Relaxed structures: SrAuGa2Sn

In SrAuGa2Sn, every Au atom was replaced by Cu, Zn or Ag. Each began in the structure of SrAuGa2Sn, and the atoms and the lattice relaxed within its symmetry.

SrAuGa2Sn (Imm2), relaxed in LDA (VASP):
{"group": "Imm2", "cell": {"a": 4.277, "b": 4.606, "c": 11.162}, "sites": [["Au", "2a", 0, 0, 0.3865], ["Ga", "2a", 0, 0, 0.6085], ["Ga", "2b", 0, 0.5, 0.745], ["Sn", "2b", 0, 0.5, 0.258], ["Sr", "2a", 0, 0, 0.007]]}

SrAuGa2Sn (Imm2), relaxed in BLYP (SIESTA):
{"group": "Imm2", "cell": {"a": 4.546, "b": 4.822, "c": 11.932}, "sites": [["Au", "2a", 0, 0, 0.3936], ["Ga", "2a", 0, 0, 0.6112], ["Ga", "2b", 0, 0.5, 0.7462], ["Sn", "2b", 0, 0.5, 0.2556], ["Sr", "2a", 0, 0, 0.9984]]}

SrCuGa2Sn (Imm2), relaxed in LDA (VASP):
{"group": "Imm2", "cell": {"a": 4.306, "b": 4.373, "c": 10.81}, "sites": [["Cu", "2a", 0, 0, 0.3809], ["Ga", "2a", 0, 0, 0.5998], ["Ga", "2b", 0, 0.5, 0.7593], ["Sn", "2b", 0, 0.5, 0.2587], ["Sr", "2a", 0, 0, 0.0064]]}

SrCuGa2Sn (Imm2), relaxed in r2SCAN (our DFT code):
{"group": "Imm2", "cell": {"a": 4.374, "b": 4.435, "c": 11.081}, "sites": [["Cu", "2a", 0, 0, 0.3821], ["Ga", "2a", 0, 0, 0.601], ["Ga", "2b", 0, 0.5, 0.7593], ["Sn", "2b", 0, 0.5, 0.2578], ["Sr", "2a", 0, 0, 0.0049]]}

SrCuGa2Sn (Imm2), relaxed in BLYP (SIESTA):
{"group": "Imm2", "cell": {"a": 4.551, "b": 4.754, "c": 11.177}, "sites": [["Cu", "2a", 0, 0, 0.3792], ["Ga", "2a", 0, 0, 0.6007], ["Ga", "2b", 0, 0.5, 0.7591], ["Sn", "2b", 0, 0.5, 0.2599], ["Sr", "2a", 0, 0, 0.006]]}

SrZnGa2Sn (Imm2), relaxed in LDA (VASP):
{"group": "Imm2", "cell": {"a": 4.398, "b": 4.491, "c": 10.857}, "sites": [["Ga", "2a", 0, 0, 0.6084], ["Ga", "2b", 0, 0.5, 0.7517], ["Sn", "2b", 0, 0.5, 0.2547], ["Sr", "2a", 0, 0, 0.0035], ["Zn", "2a", 0, 0, 0.3867]]}

SrZnGa2Sn (Imm2), relaxed in BLYP (SIESTA):
{"group": "Imm2", "cell": {"a": 4.69, "b": 4.798, "c": 11.343}, "sites": [["Ga", "2a", 0, 0, 0.609], ["Ga", "2b", 0, 0.5, 0.7518], ["Sn", "2b", 0, 0.5, 0.2544], ["Sr", "2a", 0, 0, 0.0041], ["Zn", "2a", 0, 0, 0.3856]]}

SrAgGa2Sn (Imm2), relaxed in LDA (VASP):
{"group": "Imm2", "cell": {"a": 4.253, "b": 4.587, "c": 11.307}, "sites": [["Ag", "2a", 0, 0, 0.3876], ["Ga", "2a", 0, 0, 0.6085], ["Ga", "2b", 0, 0.5, 0.7434], ["Sn", "2b", 0, 0.5, 0.2585], ["Sr", "2a", 0, 0, 0.0069]]}

SrAgGa2Sn (Imm2), relaxed in r2SCAN (our DFT code):
{"group": "Imm2", "cell": {"a": 4.369, "b": 4.507, "c": 11.834}, "sites": [["Ag", "2a", 0, 0, 0.3921], ["Ga", "2a", 0, 0, 0.6085], ["Ga", "2b", 0, 0.5, 0.7487], ["Sn", "2b", 0, 0.5, 0.2525], ["Sr", "2a", 0, 0, 0.0032]]}

SrAgGa2Sn (Imm2), relaxed in BLYP (SIESTA):
{"group": "Imm2", "cell": {"a": 4.535, "b": 4.861, "c": 11.961}, "sites": [["Ag", "2a", 0, 0, 0.3913], ["Ga", "2a", 0, 0, 0.6106], ["Ga", "2b", 0, 0.5, 0.7444], ["Sn", "2b", 0, 0.5, 0.2567], ["Sr", "2a", 0, 0, 0.002]]}

SrCuGa2Sn (Imm2), held on the lattice of SrAuGa2Sn, relaxed in PBEsol (our DFT code):
{"group": "Imm2", "cell": {"a": 4.324, "b": 4.645, "c": 11.285}, "sites": [["Cu", "2a", 0, 0, 0.3806], ["Ga", "2a", 0, 0, 0.6004], ["Ga", "2b", 0, 0.5, 0.757], ["Sn", "2b", 0, 0.5, 0.2611], ["Sr", "2a", 0, 0, 0.0059]]}

SrCuGa2Sn (Imm2), held on the lattice of SrAuGa2Sn, relaxed in LDA (VASP):
{"group": "Imm2", "cell": {"a": 4.277, "b": 4.606, "c": 11.161}, "sites": [["Cu", "2a", 0, 0, 0.3801], ["Ga", "2a", 0, 0, 0.5997], ["Ga", "2b", 0, 0.5, 0.7571], ["Sn", "2b", 0, 0.5, 0.2614], ["Sr", "2a", 0, 0, 0.0068]]}

SrCuGa2Sn (Imm2), held on the lattice of SrAuGa2Sn, relaxed in r2SCAN (our DFT code):
{"group": "Imm2", "cell": {"a": 4.358, "b": 4.67, "c": 11.369}, "sites": [["Cu", "2a", 0, 0, 0.3808], ["Ga", "2a", 0, 0, 0.6012], ["Ga", "2b", 0, 0.5, 0.7584], ["Sn", "2b", 0, 0.5, 0.2594], ["Sr", "2a", 0, 0, 0.0052]]}

SrCuGa2Sn (Imm2), held on the lattice of SrAuGa2Sn, relaxed in BLYP (SIESTA):
{"group": "Imm2", "cell": {"a": 4.545, "b": 4.822, "c": 11.934}, "sites": [["Cu", "2a", 0, 0, 0.384], ["Ga", "2a", 0, 0, 0.6], ["Ga", "2b", 0, 0.5, 0.762], ["Sn", "2b", 0, 0.5, 0.2574], ["Sr", "2a", 0, 0, 0.0016]]}
